Crystal record: ScB2AlN4 (P-42m)

This crystal was derived from InGa2AlN4 (P-42m; itself made from Ga3AlN4 by substitution) by replacing In by Sc, then replacing Ga by B.

Method
PBEsol: plane-wave DFT (VASP), gave the structure
G0W0@PBE: many-body GW (VASP), at the PBEsol geometry
SevenNet-l3i5+D3(BJ): machine-learned potential, relaxed for itself

The G0W0@PBE k-mesh misses a band edge, which was reached by a step of 0.09 eV along the PBEsol bands.

Structure
The crystal is tetragonal (P-42m). Its primitive cell in JSON:
{"lattice_angstrom": [[0.0, 4.0309, 0.0], [-4.0309, 0.0, 0.0], [0.0, 0.0, 4.347]], "species": ["N", "N", "N", "N", "Al", "B", "B", "Sc"], "fractional": [[0.7598, 0.2402, 0.696], [0.2402, 0.2402, 0.304], [0.2402, 0.7598, 0.696], [0.7598, 0.7598, 0.304], [0.0, 0.0, 0.0], [0.0, 0.5, 0.5], [0.5, 0.0, 0.5], [0.5, 0.5, 0.0]]}

Stability
At 0 K, PBEsol finds no imaginary vibration at the zone centre, though SevenNet-l3i5+D3(BJ) finds it unstable against strain.

Properties
Band gap (eV): PBEsol gives 2.02, G0W0@PBE gives 3.25
Formation energy (eV/atom): PBEsol gives −0.926, SevenNet-l3i5+D3(BJ) gives −0.933
Volume per atom (Å³): PBEsol gives 8.83, SevenNet-l3i5+D3(BJ) gives 8.81
Mean static permittivity: PBEsol gives 15.5
Bulk modulus (GPa): PBEsol gives 236
Harmonic-mean electron mass (m_e): PBEsol gives 0.549

In PBEsol the gap is indirect; the valence edge is mainly N p; the conduction edge is mainly Sc d, B p and N p.

Computing times, on virtual CPUs of a shared server
Method | k-points | One run
PBEsol (VASP) | 6×6×6 | 35 s on 1 CPU
G0W0@PBE (VASP) | 3×3×3 | 4.7 min on 4 CPUs
SevenNet-l3i5+D3(BJ) | n/a | under 1 s on 1 CPU
One run is the wall time to compute the 8-atom cell from scratch, at fixed geometry with those k-points, plus any analysis of its bands, orbitals and charges, which differs between methods.